Relaxed structures: Ta3NbMo2

Biaxial strain was applied to Ta3NbMo2 in the (001) plane. Positive strain is tensile. The atoms and the rest of the lattice relaxed, so that the only stress is the imposed one.

Ta3NbMo2 (I4/mmm), relaxed in r2SCAN (VASP):
{"group": "I4/mmm", "cell": {"a": 4.588, "c": 19.508}, "sites": [["Mo", "2a", 0, 0, 0], ["Mo", "2b", 0, 0, 0.5], ["Mo", "4e", 0, 0, 0.1673], ["Nb", "4e", 0, 0, 0.334], ["Ta", "4d", 0, 0.5, 0.25], ["Ta", "8g", 0, 0.5, 0.0814]]}

Ta3NbMo2 (I4/mmm), relaxed in PBEsol (GPAW):
{"group": "I4/mmm", "cell": {"a": 4.551, "c": 19.371}, "sites": [["Mo", "2a", 0, 0, 0], ["Mo", "2b", 0, 0, 0.5], ["Mo", "4e", 0, 0, 0.1671], ["Nb", "4e", 0, 0, 0.334], ["Ta", "4d", 0, 0.5, 0.25], ["Ta", "8g", 0, 0.5, 0.0816]]}

Ta3NbMo2 (I4/mmm), relaxed in SG4 (VASP):
{"group": "I4/mmm", "cell": {"a": 4.557, "c": 19.384}, "sites": [["Mo", "2a", 0, 0, 0], ["Mo", "2b", 0, 0, 0.5], ["Mo", "4e", 0, 0, 0.1672], ["Nb", "4e", 0, 0, 0.3339], ["Ta", "4d", 0, 0.5, 0.25], ["Ta", "8g", 0, 0.5, 0.0816]]}

Ta3NbMo2 (I4/mmm), -0.5% biaxial strain in the (001) plane, relaxed in r2SCAN (VASP):
{"group": "I4/mmm", "cell": {"a": 4.565, "c": 19.603}, "sites": [["Mo", "2a", 0, 0, 0], ["Mo", "2b", 0, 0, 0.5], ["Mo", "4e", 0, 0, 0.1673], ["Nb", "4e", 0, 0, 0.334], ["Ta", "4d", 0, 0.5, 0.25], ["Ta", "8g", 0, 0.5, 0.0814]]}

Ta3NbMo2 (I4/mmm), -0.5% biaxial strain in the (001) plane, relaxed in PBEsol (GPAW):
{"group": "I4/mmm", "cell": {"a": 4.529, "c": 19.47}, "sites": [["Mo", "2a", 0, 0, 0], ["Mo", "2b", 0, 0, 0.5], ["Mo", "4e", 0, 0, 0.1671], ["Nb", "4e", 0, 0, 0.334], ["Ta", "4d", 0, 0.5, 0.25], ["Ta", "8g", 0, 0.5, 0.0816]]}

Ta3NbMo2 (I4/mmm), -0.5% biaxial strain in the (001) plane, relaxed in SG4 (VASP):
{"group": "I4/mmm", "cell": {"a": 4.534, "c": 19.481}, "sites": [["Mo", "2a", 0, 0, 0], ["Mo", "2b", 0, 0, 0.5], ["Mo", "4e", 0, 0, 0.1672], ["Nb", "4e", 0, 0, 0.334], ["Ta", "4d", 0, 0.5, 0.25], ["Ta", "8g", 0, 0.5, 0.0815]]}

Ta3NbMo2 (I4/mmm), +0.5% biaxial strain in the (001) plane, relaxed in r2SCAN (VASP):
{"group": "I4/mmm", "cell": {"a": 4.611, "c": 19.411}, "sites": [["Mo", "2a", 0, 0, 0], ["Mo", "2b", 0, 0, 0.5], ["Mo", "4e", 0, 0, 0.1673], ["Nb", "4e", 0, 0, 0.3339], ["Ta", "4d", 0, 0.5, 0.25], ["Ta", "8g", 0, 0.5, 0.0815]]}

Ta3NbMo2 (I4/mmm), +0.5% biaxial strain in the (001) plane, relaxed in PBEsol (GPAW):
{"group": "I4/mmm", "cell": {"a": 4.574, "c": 19.268}, "sites": [["Mo", "2a", 0, 0, 0], ["Mo", "2b", 0, 0, 0.5], ["Mo", "4e", 0, 0, 0.1672], ["Nb", "4e", 0, 0, 0.3339], ["Ta", "4d", 0, 0.5, 0.25], ["Ta", "8g", 0, 0.5, 0.0817]]}

Ta3NbMo2 (I4/mmm), +0.5% biaxial strain in the (001) plane, relaxed in SG4 (VASP):
{"group": "I4/mmm", "cell": {"a": 4.58, "c": 19.284}, "sites": [["Mo", "2a", 0, 0, 0], ["Mo", "2b", 0, 0, 0.5], ["Mo", "4e", 0, 0, 0.1672], ["Nb", "4e", 0, 0, 0.3339], ["Ta", "4d", 0, 0.5, 0.25], ["Ta", "8g", 0, 0.5, 0.0817]]}

Ta3NbMo2 (I4/mmm), +1% biaxial strain in the (001) plane, relaxed in r2SCAN (VASP):
{"group": "I4/mmm", "cell": {"a": 4.634, "c": 19.31}, "sites": [["Mo", "2a", 0, 0, 0], ["Mo", "2b", 0, 0, 0.5], ["Mo", "4e", 0, 0, 0.1674], ["Nb", "4e", 0, 0, 0.3339], ["Ta", "4d", 0, 0.5, 0.25], ["Ta", "8g", 0, 0.5, 0.0816]]}

Ta3NbMo2 (I4/mmm), +1% biaxial strain in the (001) plane, relaxed in PBEsol (GPAW):
{"group": "I4/mmm", "cell": {"a": 4.597, "c": 19.164}, "sites": [["Mo", "2a", 0, 0, 0], ["Mo", "2b", 0, 0, 0.5], ["Mo", "4e", 0, 0, 0.1672], ["Nb", "4e", 0, 0, 0.3339], ["Ta", "4d", 0, 0.5, 0.25], ["Ta", "8g", 0, 0.5, 0.0818]]}

Ta3NbMo2 (I4/mmm), +1% biaxial strain in the (001) plane, relaxed in SG4 (VASP):
{"group": "I4/mmm", "cell": {"a": 4.602, "c": 19.182}, "sites": [["Mo", "2a", 0, 0, 0], ["Mo", "2b", 0, 0, 0.5], ["Mo", "4e", 0, 0, 0.1672], ["Nb", "4e", 0, 0, 0.3339], ["Ta", "4d", 0, 0.5, 0.25], ["Ta", "8g", 0, 0.5, 0.0818]]}

Ta3NbMo2 (I4/mmm), +1% biaxial strain in the (001) plane, other dimensions held, relaxed in r2SCAN (VASP):
{"group": "I4/mmm", "cell": {"a": 4.634, "c": 19.507}, "sites": [["Mo", "2a", 0, 0, 0], ["Mo", "2b", 0, 0, 0.5], ["Mo", "4e", 0, 0, 0.1674], ["Nb", "4e", 0, 0, 0.334], ["Ta", "4d", 0, 0.5, 0.25], ["Ta", "8g", 0, 0.5, 0.0814]]}

Ta3NbMo2 (I4/mmm), +1% biaxial strain in the (001) plane, other dimensions held, relaxed in PBEsol (GPAW):
{"group": "I4/mmm", "cell": {"a": 4.597, "c": 19.371}, "sites": [["Mo", "2a", 0, 0, 0], ["Mo", "2b", 0, 0, 0.5], ["Mo", "4e", 0, 0, 0.1672], ["Nb", "4e", 0, 0, 0.3339], ["Ta", "4d", 0, 0.5, 0.25], ["Ta", "8g", 0, 0.5, 0.0817]]}

Ta3NbMo2 (I4/mmm), +1% biaxial strain in the (001) plane, other dimensions held, relaxed in SG4 (VASP):
{"group": "I4/mmm", "cell": {"a": 4.602, "c": 19.384}, "sites": [["Mo", "2a", 0, 0, 0], ["Mo", "2b", 0, 0, 0.5], ["Mo", "4e", 0, 0, 0.1672], ["Nb", "4e", 0, 0, 0.3339], ["Ta", "4d", 0, 0.5, 0.25], ["Ta", "8g", 0, 0.5, 0.0816]]}
